Relaxed structures: Rh3NiZn4

The amount of Ga in Rh3NiZn4 was varied, by putting it in place of one Zn atom (14-fold site) in cells of 32, 16 and 8 atoms. In each cell the atoms and the lattice relaxed.

Rh3NiZn4 (P4/mmm), relaxed in vdW-DF3-opt1 (Quantum ESPRESSO):
{"group": "P4/mmm", "cell": {"a": 2.963, "c": 11.682}, "sites": [["Ni", "1a", 0, 0, 0], ["Rh", "1b", 0, 0, 0.5], ["Rh", "2g", 0, 0, 0.2416], ["Zn", "2h", 0.5, 0.5, 0.1155], ["Zn", "2h", 0.5, 0.5, 0.3714]]}

Rh3NiZn4 (P4/mmm), relaxed in LDA (GPAW):
{"group": "P4/mmm", "cell": {"a": 2.926, "c": 11.56}, "sites": [["Ni", "1a", 0, 0, 0], ["Rh", "1b", 0, 0, 0.5], ["Rh", "2g", 0, 0, 0.2412], ["Zn", "2h", 0.5, 0.5, 0.1148], ["Zn", "2h", 0.5, 0.5, 0.3711]]}

Rh3NiZn4 (P4/mmm), relaxed in LAK (VASP):
{"group": "P4/mmm", "cell": {"a": 3.022, "c": 11.959}, "sites": [["Ni", "1a", 0, 0, 0], ["Rh", "1b", 0, 0, 0.5], ["Rh", "2g", 0, 0, 0.2408], ["Zn", "2h", 0.5, 0.5, 0.1152], ["Zn", "2h", 0.5, 0.5, 0.3705]]}

Rh3NiZn4 (P4/mmm), relaxed in HSE06 (our DFT code):
{"group": "P4/mmm", "cell": {"a": 2.979, "c": 11.742}, "sites": [["Ni", "1a", 0, 0, 0], ["Rh", "1b", 0, 0, 0.5], ["Rh", "2g", 0, 0, 0.2427], ["Zn", "2h", 0.5, 0.5, 0.1181], ["Zn", "2h", 0.5, 0.5, 0.3717]]}

Rh3NiZn4 (P4/mmm), relaxed in HISS (our DFT code):
{"group": "P4/mmm", "cell": {"a": 2.965, "c": 11.709}, "sites": [["Ni", "1a", 0, 0, 0], ["Rh", "1b", 0, 0, 0.5], ["Rh", "2g", 0, 0, 0.243], ["Zn", "2h", 0.5, 0.5, 0.118], ["Zn", "2h", 0.5, 0.5, 0.3717]]}

Ga substituting for Zn (14-fold site) in Rh3NiZn4 (P4/mmm), 6.25% Ga, relaxed in r2SCAN (our DFT code):
{"group": "I4mm", "cell": {"a": 5.936, "c": 23.421}, "sites": [["Ga", "2a", 0, 0, 0.3101], ["Ni", "8c", 0.2464, 0.2464, 0.2501], ["Rh", "8c", 0.2491, 0.2491, 0.6291], ["Rh", "8c", 0.2495, 0.2495, 0.3705], ["Rh", "8c", 0.2495, 0.2495, 0], ["Zn", "2a", 0, 0, 0.0647], ["Zn", "2a", 0, 0, 0.1906], ["Zn", "2a", 0, 0, 0.4367], ["Zn", "2a", 0, 0, 0.564], ["Zn", "2a", 0, 0, 0.6926], ["Zn", "2a", 0, 0, 0.8074], ["Zn", "2a", 0, 0, 0.9358], ["Zn", "4b", 0, 0.5, 0.0643], ["Zn", "4b", 0, 0.5, 0.1918], ["Zn", "4b", 0, 0.5, 0.3078], ["Zn", "4b", 0, 0.5, 0.4357]]}

Ga substituting for Zn (14-fold site) in Rh3NiZn4 (P4/mmm), 6.25% Ga, relaxed in PBEsol (our DFT code):
{"group": "I4mm", "cell": {"a": 5.913, "c": 23.341}, "sites": [["Ga", "2a", 0, 0, 0.31], ["Ni", "8c", 0.2464, 0.2464, 0.2501], ["Rh", "8c", 0.249, 0.249, 0.6291], ["Rh", "8c", 0.2495, 0.2495, 0], ["Rh", "8c", 0.2497, 0.2497, 0.3706], ["Zn", "2a", 0, 0, 0.0647], ["Zn", "2a", 0, 0, 0.1906], ["Zn", "2a", 0, 0, 0.4366], ["Zn", "2a", 0, 0, 0.564], ["Zn", "2a", 0, 0, 0.6926], ["Zn", "2a", 0, 0, 0.8073], ["Zn", "2a", 0, 0, 0.9358], ["Zn", "4b", 0, 0.5, 0.0643], ["Zn", "4b", 0, 0.5, 0.1919], ["Zn", "4b", 0, 0.5, 0.3077], ["Zn", "4b", 0, 0.5, 0.4357]]}

Ga substituting for Zn (14-fold site) in Rh3NiZn4 (P4/mmm), 6.25% Ga, relaxed in HSE06 (our DFT code):
{"group": "I4mm", "cell": {"a": 5.954, "c": 23.506}, "sites": [["Ga", "2a", 0, 0, 0.311], ["Ni", "8c", 0.2455, 0.2455, 0.2503], ["Rh", "8c", 0.2489, 0.2489, 0.3707], ["Rh", "8c", 0.2491, 0.2491, 0.6287], ["Rh", "8c", 0.2495, 0.2495, 0], ["Zn", "2a", 0, 0, 0.0644], ["Zn", "2a", 0, 0, 0.1898], ["Zn", "2a", 0, 0, 0.437], ["Zn", "2a", 0, 0, 0.5638], ["Zn", "2a", 0, 0, 0.6919], ["Zn", "2a", 0, 0, 0.8083], ["Zn", "2a", 0, 0, 0.9357], ["Zn", "4b", 0, 0.5, 0.0641], ["Zn", "4b", 0, 0.5, 0.191], ["Zn", "4b", 0, 0.5, 0.3086], ["Zn", "4b", 0, 0.5, 0.4358]]}

Ga substituting for Zn (14-fold site) in Rh3NiZn4 (P4/mmm), 6.25% Ga, relaxed in HISS (our DFT code):
{"group": "I4mm", "cell": {"a": 5.928, "c": 23.423}, "sites": [["Ga", "2a", 0, 0, 0.3109], ["Ni", "8c", 0.2454, 0.2454, 0.2504], ["Rh", "8c", 0.2487, 0.2487, 0.3708], ["Rh", "8c", 0.2492, 0.2492, 0.6286], ["Rh", "8c", 0.2495, 0.2495, 0], ["Zn", "2a", 0, 0, 0.0644], ["Zn", "2a", 0, 0, 0.1899], ["Zn", "2a", 0, 0, 0.437], ["Zn", "2a", 0, 0, 0.5638], ["Zn", "2a", 0, 0, 0.692], ["Zn", "2a", 0, 0, 0.8083], ["Zn", "2a", 0, 0, 0.9357], ["Zn", "4b", 0, 0.5, 0.064], ["Zn", "4b", 0, 0.5, 0.1911], ["Zn", "4b", 0, 0.5, 0.3085], ["Zn", "4b", 0, 0.5, 0.4358]]}

Ga substituting for Zn (14-fold site) in Rh3NiZn4 (P4/mmm), 12.5% Ga, relaxed in r2SCAN (our DFT code):
16
Lattice="-2.9693 2.9693 0 -2.9693 -2.9693 0 2.9693 0 11.7136" pbc="T T T"
Ni -2.969 0 0.005
Ni 0 0 0.005
Zn -1.485 1.485 1.345
Ga -1.485 -1.485 1.39
Rh -2.969 0 2.813
Rh 0 0 2.813
Zn -1.485 -1.485 4.377
Zn -1.485 1.485 4.352
Rh -2.969 0 5.858
Rh 0 0 5.858
Zn -1.485 -1.485 7.365
Zn -1.485 1.485 7.362
Rh -2.969 0 8.884
Rh 0 0 8.884
Zn -1.485 -1.485 10.349
Zn -1.485 1.485 10.338

Ga substituting for Zn (14-fold site) in Rh3NiZn4 (P4/mmm), 12.5% Ga, relaxed in PBEsol (our DFT code):
16
Lattice="-2.9583 2.9583 0 -2.9583 -2.9583 0 2.9583 0 11.67" pbc="T T T"
Ni -2.958 0 0.004
Ni 0 0 0.004
Zn -1.479 1.479 1.338
Ga -1.479 -1.479 1.382
Rh -2.958 0 2.806
Rh 0 0 2.806
Zn -1.479 1.479 4.336
Zn -1.479 -1.479 4.359
Rh -2.958 0 5.836
Rh 0 0 5.836
Zn -1.479 -1.479 7.337
Zn -1.479 1.479 7.335
Rh -2.958 0 8.848
Rh 0 0 8.848
Zn -1.479 -1.479 10.313
Zn -1.479 1.479 10.3

Ga substituting for Zn (14-fold site) in Rh3NiZn4 (P4/mmm), 12.5% Ga, relaxed in HSE06 (our DFT code):
16
Lattice="-2.978 2.978 0 -2.978 -2.978 0 2.978 0 11.7571" pbc="T T T"
Ni -2.978 0 0.013
Ni 0 0 0.013
Ga -1.489 -1.489 1.422
Zn -1.489 1.489 1.369
Rh -2.978 0 2.821
Rh 0 0 2.821
Zn -1.489 -1.489 4.397
Zn -1.489 1.489 4.37
Rh -2.978 0 5.877
Rh 0 0 5.877
Zn -1.489 -1.489 7.386
Zn -1.489 1.489 7.384
Rh -2.978 0 8.912
Rh 0 0 8.912
Zn -1.489 -1.489 10.366
Zn -1.489 1.489 10.36

Ga substituting for Zn (14-fold site) in Rh3NiZn4 (P4/mmm), 12.5% Ga, relaxed in HISS (our DFT code):
16
Lattice="-2.9658 2.9658 0 -2.9658 -2.9658 0 2.9658 0 11.7056" pbc="T T T"
Ni -2.966 0 0.015
Ni 0 0 0.015
Ga -1.483 -1.483 1.415
Zn -1.483 1.483 1.362
Rh -2.966 0 2.81
Rh 0 0 2.81
Zn -1.483 1.483 4.35
Zn -1.483 -1.483 4.375
Rh -2.966 0 5.852
Rh 0 0 5.852
Zn -1.483 -1.483 7.353
Zn -1.483 1.483 7.352
Rh -2.966 0 8.87
Rh 0 0 8.87
Zn -1.483 -1.483 10.321
Zn -1.483 1.483 10.317

Ga substituting for Zn (14-fold site) in Rh3NiZn4 (P4/mmm), 25% Ga, relaxed in r2SCAN (our DFT code):
8
Lattice="2.9763 0 0 0 2.9763 0 0 0 11.6925" pbc="T T T"
Ni 0 0 0.013
Ga 1.488 1.488 1.37
Rh 0 0 2.79
Zn 1.488 1.488 4.377
Rh 0 0 5.845
Zn 1.488 1.488 7.349
Rh 0 0 8.868
Zn 1.488 1.488 10.311

Ga substituting for Zn (14-fold site) in Rh3NiZn4 (P4/mmm), 25% Ga, relaxed in PBEsol (our DFT code):
8
Lattice="2.9663 0 0 0 2.9663 0 0 0 11.646" pbc="T T T"
Ni 0 0 0.011
Ga 1.483 1.483 1.364
Rh 0 0 2.784
Zn 1.483 1.483 4.359
Rh 0 0 5.822
Zn 1.483 1.483 7.319
Rh 0 0 8.831
Zn 1.483 1.483 10.271

Ga substituting for Zn (14-fold site) in Rh3NiZn4 (P4/mmm), 25% Ga, relaxed in vdW-DF3-opt1 (Quantum ESPRESSO):
8
Lattice="2.9744 0 0 0 2.9744 0 0 0 11.6667" pbc="T T T"
Ni 0 0 0.012
Ga 1.487 1.487 1.362
Rh 0 0 2.785
Zn 1.487 1.487 4.367
Rh 0 0 5.832
Zn 1.487 1.487 7.333
Rh 0 0 8.85
Zn 1.487 1.487 10.293

Ga substituting for Zn (14-fold site) in Rh3NiZn4 (P4/mmm), 25% Ga, relaxed in LDA (GPAW):
8
Lattice="2.9416 0 0 0 2.9416 0 0 0 11.5383" pbc="T T T"
Ni 0 0 0.001
Ga 1.471 1.471 1.344
Rh 0 0 2.76
Zn 1.471 1.471 4.32
Rh 0 0 5.77
Zn 1.471 1.471 7.254
Rh 0 0 8.753
Zn 1.471 1.471 10.181

Ga substituting for Zn (14-fold site) in Rh3NiZn4 (P4/mmm), 25% Ga, relaxed in LAK (VASP):
8
Lattice="3.0307 0 0 0 3.0307 0 0 0 11.9162" pbc="T T T"
Ni 0 0 0.014
Ga 1.515 1.515 1.394
Rh 0 0 2.827
Zn 1.515 1.515 4.461
Rh 0 0 5.961
Zn 1.515 1.515 7.501
Rh 0 0 9.044
Zn 1.515 1.515 10.504

Ga substituting for Zn (14-fold site) in Rh3NiZn4 (P4/mmm), 25% Ga, relaxed in HSE06 (our DFT code):
8
Lattice="2.9799 0 0 0 2.9799 0 0 0 11.7588" pbc="T T T"
Ni 0 0 0.029
Ga 1.49 1.49 1.395
Rh 0 0 2.793
Zn 1.49 1.49 4.404
Rh 0 0 5.877
Zn 1.49 1.49 7.387
Rh 0 0 8.918
Zn 1.49 1.49 10.354

Ga substituting for Zn (14-fold site) in Rh3NiZn4 (P4/mmm), 25% Ga, relaxed in HISS (our DFT code):
8
Lattice="2.9662 0 0 0 2.9662 0 0 0 11.7127" pbc="T T T"
Ni 0 0 0.033
Ga 1.483 1.483 1.387
Rh 0 0 2.78
Zn 1.483 1.483 4.385
Rh 0 0 5.854
Zn 1.483 1.483 7.359
Rh 0 0 8.882
Zn 1.483 1.483 10.314
